Relaxed structures: RbNa2Bi

Films of RbNa2Bi with (110) faces were cut to different thicknesses. Each has the bulk's composition, and bare surfaces. The in-plane lattice was held at the bulk's, and all atoms relaxed.

RbNa2Bi (Fm-3m), relaxed in LDA (SIESTA):
{"group": "Fm-3m", "cell": {"a": 7.814}, "sites": [["Bi", "4b", 0, 0, 0.5], ["Na", "8c", 0.25, 0.25, 0.25], ["Rb", "4a", 0, 0, 0]]}

The (110) surface of RbNa2Bi (Fm-3m), 8.5 Å film, relaxed in HSE06 (our DFT code):
12
Lattice="5.6784 0 0 0 8.0305 0 0 0 18.6385" pbc="T T F"
Rb 2.839 4.015 6.321
Na 0 1.585 6.387
Na 0 6.446 6.387
Bi 2.839 0 6.579
Rb 0 0 9.319
Na 2.839 2.007 9.319
Bi 0 4.015 9.319
Na 2.839 6.023 9.319
Bi 2.839 0 12.06
Na 0 1.585 12.251
Rb 2.839 4.015 12.318
Na 0 6.446 12.251

The (110) surface of RbNa2Bi (Fm-3m), 8.5 Å film, relaxed in PBEsol (our DFT code):
12
Lattice="5.6381 0 0 0 7.9734 0 0 0 18.6385" pbc="T T F"
Rb 2.819 3.987 6.277
Na 0 1.596 6.387
Na 0 6.377 6.387
Bi 2.819 0 6.636
Rb 0 0 9.319
Na 2.819 2.024 9.319
Bi 0 3.987 9.319
Na 2.819 5.949 9.319
Bi 2.819 0 12.002
Na 0 1.596 12.252
Na 0 6.377 12.252
Rb 2.819 3.987 12.362

The (110) surface of RbNa2Bi (Fm-3m), 8.5 Å film, relaxed in r2SCAN (our DFT code):
12
Lattice="5.6644 0 0 0 8.0107 0 0 0 18.6385" pbc="T T F"
Rb 2.832 4.005 6.304
Na 0 1.586 6.408
Na 0 6.425 6.408
Bi 2.832 0 6.597
Rb 0 0 9.319
Na 2.832 2.019 9.319
Bi 0 4.005 9.319
Na 2.832 5.992 9.319
Bi 2.832 0 12.042
Na 0 1.586 12.231
Na 0 6.425 12.231
Rb 2.832 4.005 12.335

The (110) surface of RbNa2Bi (Fm-3m), 11.3 Å film, relaxed in HSE06 (our DFT code):
16
Lattice="5.6784 0 0 0 8.0305 0 0 0 21.4577" pbc="T T F"
Rb 2.839 4.015 5.135
Bi 2.839 0 6.131
Na 0 1.58 6.404
Na 0 6.45 6.404
Na 2.839 2.241 8.352
Na 2.839 5.79 8.352
Bi 0 4.015 8.582
Rb 0 0 9.847
Rb 2.839 4.015 11.611
Bi 2.839 0 12.876
Na 0 1.774 13.105
Na 0 6.256 13.105
Na 2.839 2.435 15.053
Na 2.839 5.596 15.053
Bi 0 4.015 15.327
Rb 0 0 16.323

The (110) surface of RbNa2Bi (Fm-3m), 11.3 Å film, relaxed in PBEsol (our DFT code):
16
Lattice="5.6381 0 0 0 7.9734 0 0 0 21.4577" pbc="T T F"
Rb 2.819 3.987 5.321
Bi 2.819 0 6.256
Na 0 1.59 6.479
Na 0 6.383 6.479
Na 2.819 2.195 8.51
Na 2.819 5.778 8.51
Bi 0 3.987 8.705
Rb 0 0 9.816
Rb 2.819 3.987 11.642
Bi 2.819 0 12.753
Na 0 1.792 12.947
Na 0 6.182 12.947
Na 2.819 2.397 14.979
Na 2.819 5.577 14.979
Bi 0 3.987 15.202
Rb 0 0 16.137

The (110) surface of RbNa2Bi (Fm-3m), 11.3 Å film, relaxed in r2SCAN (our DFT code):
16
Lattice="5.6644 0 0 0 8.0107 0 0 0 21.4577" pbc="T T F"
Rb 2.832 4.005 5.134
Bi 2.832 0 6.165
Na 0 1.578 6.417
Na 0 6.432 6.417
Na 2.832 2.245 8.372
Na 2.832 5.766 8.372
Bi 0 4.005 8.602
Rb 0 0 9.844
Rb 2.832 4.005 11.614
Bi 2.832 0 12.856
Na 0 1.761 13.086
Na 0 6.25 13.086
Na 2.832 2.427 15.041
Na 2.832 5.584 15.041
Bi 0 4.005 15.292
Rb 0 0 16.324

The (110) surface of RbNa2Bi (Fm-3m), 14.1 Å film, relaxed in HSE06 (our DFT code):
20
Lattice="5.6784 0 0 0 8.0305 0 0 0 24.2769" pbc="T T F"
Rb 2.839 4.015 6.032
Bi 2.839 0 6.574
Na 0 1.61 6.557
Na 0 6.421 6.557
Na 2.839 2.046 9.145
Bi 0 4.015 9.122
Na 2.839 5.984 9.145
Rb 0 0 9.496
Bi 2.839 0 12.138
Na 0 2.045 12.138
Rb 2.839 4.015 12.138
Na 0 5.986 12.138
Rb 0 0 14.781
Na 2.839 2.046 15.132
Na 2.839 5.984 15.132
Bi 0 4.015 15.155
Bi 2.839 0 17.702
Na 0 1.61 17.72
Na 0 6.421 17.72
Rb 2.839 4.015 18.245

The (110) surface of RbNa2Bi (Fm-3m), 14.1 Å film, relaxed in PBEsol (our DFT code):
20
Lattice="5.6381 0 0 0 7.9734 0 0 0 24.2769" pbc="T T F"
Rb 2.819 3.987 6.069
Bi 2.819 0 6.641
Na 0 1.617 6.554
Na 0 6.357 6.554
Na 2.819 2.037 9.183
Bi 0 3.987 9.15
Na 2.819 5.937 9.183
Rb 0 0 9.491
Bi 2.819 0 12.138
Na 0 2.033 12.138
Rb 2.819 3.987 12.138
Na 0 5.941 12.138
Rb 0 0 14.786
Na 2.819 2.037 15.094
Bi 0 3.987 15.127
Na 2.819 5.937 15.094
Bi 2.819 0 17.636
Na 0 1.617 17.723
Na 0 6.357 17.723
Rb 2.819 3.987 18.208

The (110) surface of RbNa2Bi (Fm-3m), 14.1 Å film, relaxed in r2SCAN (our DFT code):
20
Lattice="5.6644 0 0 0 8.0107 0 0 0 24.2769" pbc="T T F"
Rb 2.832 4.005 6.032
Bi 2.832 0 6.6
Na 0 1.608 6.571
Na 0 6.402 6.571
Bi 0 4.005 9.138
Na 2.832 2.049 9.158
Na 2.832 5.962 9.158
Rb 0 0 9.498
Bi 2.832 0 12.138
Na 0 2.036 12.138
Rb 2.832 4.005 12.138
Na 0 5.974 12.138
Rb 0 0 14.779
Na 2.832 2.049 15.119
Bi 0 4.005 15.139
Na 2.832 5.962 15.119
Bi 2.832 0 17.677
Na 0 1.608 17.705
Na 0 6.402 17.705
Rb 2.832 4.005 18.245

The (110) surface of RbNa2Bi (Fm-3m), 14.1 Å film, relaxed in LDA (SIESTA):
20
Lattice="5.5251 0 0 0 7.8136 0 0 0 24.2769" pbc="T T F"
Rb 2.763 3.907 6.31
Na 0 1.586 6.629
Na 0 6.228 6.629
Bi 2.763 0 6.737
Bi 0 3.907 9.211
Na 2.763 1.966 9.272
Na 2.763 5.848 9.272
Rb 0 0 9.512
Bi 2.763 0 12.138
Na 0 1.982 12.138
Rb 2.763 3.907 12.138
Na 0 5.832 12.138
Rb 0 0 14.765
Na 2.763 1.966 15.004
Na 2.763 5.848 15.004
Bi 0 3.907 15.066
Bi 2.763 0 17.54
Na 0 1.586 17.648
Na 0 6.228 17.648
Rb 2.763 3.907 17.967

The (110) surface of RbNa2Bi (Fm-3m), 16.9 Å film, relaxed in HSE06 (our DFT code):
24
Lattice="5.6784 0 0 0 8.0305 0 0 0 27.0961" pbc="T T F"
Rb 2.839 4.015 4.708
Bi 2.839 0 5.654
Na 0 1.578 5.93
Na 0 6.452 5.93
Na 2.839 2.214 7.901
Na 2.839 5.816 7.901
Bi 0 4.015 8.116
Rb 0 0 9.326
Rb 2.839 4.015 11.076
Bi 2.839 0 12.177
Na 0 1.734 12.629
Na 0 6.296 12.629
Na 2.839 2.281 14.467
Na 2.839 5.749 14.467
Bi 0 4.015 14.919
Rb 0 0 16.02
Rb 2.839 4.015 17.77
Bi 2.839 0 18.981
Na 0 1.801 19.195
Na 0 6.229 19.195
Na 2.839 2.437 21.166
Na 2.839 5.594 21.166
Bi 0 4.015 21.442
Rb 0 0 22.388

The (110) surface of RbNa2Bi (Fm-3m), 16.9 Å film, relaxed in PBEsol (our DFT code):
24
Lattice="5.6381 0 0 0 7.9734 0 0 0 27.0961" pbc="T T F"
Rb 2.819 3.987 4.787
Bi 2.819 0 5.736
Na 0 1.596 5.977
Na 0 6.378 5.977
Na 2.819 2.177 8.005
Na 2.819 5.797 8.005
Bi 0 3.987 8.205
Rb 0 0 9.357
Rb 2.819 3.987 11.122
Bi 2.819 0 12.139
Na 0 1.747 12.606
Na 0 6.226 12.606
Na 2.819 2.24 14.49
Na 2.819 5.734 14.49
Bi 0 3.987 14.958
Rb 0 0 15.974
Rb 2.819 3.987 17.739
Bi 2.819 0 18.892
Na 0 1.81 19.092
Na 0 6.163 19.092
Na 2.819 2.391 21.119
Na 2.819 5.582 21.119
Bi 0 3.987 21.361
Rb 0 0 22.31

The (110) surface of RbNa2Bi (Fm-3m), 16.9 Å film, relaxed in r2SCAN (our DFT code):
24
Lattice="5.6644 0 0 0 8.0107 0 0 0 27.0961" pbc="T T F"
Rb 2.832 4.005 4.735
Bi 2.832 0 5.724
Na 0 1.578 5.966
Na 0 6.433 5.966
Na 2.832 2.217 7.954
Na 2.832 5.793 7.954
Bi 0 4.005 8.167
Rb 0 0 9.337
Rb 2.832 4.005 11.108
Bi 2.832 0 12.183
Na 0 1.736 12.612
Na 0 6.275 12.612
Na 2.832 2.27 14.484
Na 2.832 5.741 14.484
Bi 0 4.005 14.913
Rb 0 0 15.988
Rb 2.832 4.005 17.759
Bi 2.832 0 18.929
Na 0 1.788 19.142
Na 0 6.223 19.142
Na 2.832 2.427 21.13
Na 2.832 5.583 21.13
Bi 0 4.005 21.372
Rb 0 0 22.362
